Relaxed structures: Hf2TiTaSi4

In Hf2TiTaSi4 at 12 GPa, every Ti atom was replaced by Zr or Nb. Each began in the structure of Hf2TiTaSi4, and the atoms and the lattice relaxed at 12 GPa within its symmetry.

Hf2TiTaSi4 (Pmmm), at 12 GPa, relaxed in PBE (VASP):
{"group": "Pmmm", "cell": {"a": 3.671, "b": 4.42, "c": 7.482}, "sites": [["Hf", "1d", 0.5, 0, 0.5], ["Hf", "1g", 0, 0.5, 0.5], ["Si", "2q", 0, 0, 0.2372], ["Si", "2t", 0.5, 0.5, 0.2426], ["Ta", "1e", 0, 0.5, 0], ["Ti", "1b", 0.5, 0, 0]]}

Hf2ZrTaSi4 (Pmmm), at 12 GPa, relaxed in PBE (VASP):
{"group": "Pmmm", "cell": {"a": 3.757, "b": 4.531, "c": 7.494}, "sites": [["Hf", "1d", 0.5, 0, 0.5], ["Hf", "1g", 0, 0.5, 0.5], ["Si", "2q", 0, 0, 0.2489], ["Si", "2t", 0.5, 0.5, 0.2463], ["Ta", "1e", 0, 0.5, 0], ["Zr", "1b", 0.5, 0, 0]]}

Hf2NbTaSi4 (Pmmm), at 12 GPa, relaxed in PBE (VASP):
{"group": "Pmmm", "cell": {"a": 3.66, "b": 4.537, "c": 7.473}, "sites": [["Hf", "1d", 0.5, 0, 0.5], ["Hf", "1g", 0, 0.5, 0.5], ["Nb", "1b", 0.5, 0, 0], ["Si", "2q", 0, 0, 0.2436], ["Si", "2t", 0.5, 0.5, 0.2434], ["Ta", "1e", 0, 0.5, 0]]}

Hf2NbTaSi4 (Pmmm), at 12 GPa, relaxed in r2SCAN (VASP):
{"group": "Pmmm", "cell": {"a": 3.642, "b": 4.529, "c": 7.462}, "sites": [["Hf", "1d", 0.5, 0, 0.5], ["Hf", "1g", 0, 0.5, 0.5], ["Nb", "1b", 0.5, 0, 0], ["Si", "2q", 0, 0, 0.2447], ["Si", "2t", 0.5, 0.5, 0.244], ["Ta", "1e", 0, 0.5, 0]]}
